Pt6Li6Zn2SnGe (Fmm2)

Pt6Li6Zn2SnGe was derived from Pt3Cd3ZnSn (Pmm2; itself made from Ag3Sn by substitution) by replacing Cd by Li, then replacing 50% of the Sn by Ge in an ordered pattern.

Method
Structure relaxed by LDA in the program VASP. Relaxed separately: the machine-learned potential PET-OMat-S.

Computing times, on virtual CPUs of a shared server
Method | k-points | One run
LDA (VASP) | 5×5×5 | 2.6 min on 4 CPUs
r2SCAN (VASP) | 5×5×5 | 3.6 min on 12 CPUs
PET-OMat-S | n/a | under 1 s on 1 CPU
One run is the wall time to compute the 16-atom cell from scratch, at fixed geometry with those k-points, plus any analysis of its bands, orbitals and charges, which differs between methods.

The density of states is a broadened average over interpolated bands, and can be 20% or more from the value at the Fermi level itself.

Structure
{"space_group": "Fmm2 (No. 42)", "abc_angstrom": [8.563, 11.034, 9.44], "angles": [90, 90, 90], "sites": [["Zn", "8b", 0.25, 0.25, 0.337], ["Li", "8c", 0, 0.2504, 0.1488], ["Li", "8c", 0, 0.3779, 0.4172], ["Li", "8c", 0, 0.1135, 0.4232], ["Ge", "4a", 0, 0, 0.6699], ["Sn", "4a", 0, 0, 0.1675], ["Pt", "8d", 0.2608, 0, 0.3381], ["Pt", "16e", 0.2588, 0.1283, 0.0835]]}

Properties
Property | Method and value
Formation energy (eV/atom) | LDA gives −0.491, PET-OMat-S gives −0.496
Volume per atom (Å³) | LDA gives 13.94, PET-OMat-S gives 14.86
Bulk modulus (GPa) | PET-OMat-S gives 104
Density of states within 0.4 eV of E_F (states/eV per atom) | LDA gives 0.39

It has no band gap in LDA, and the states at the Fermi level are mainly Pt d.

Stability
At 0 K, PET-OMat-S finds a vibration that is very soft or unstable.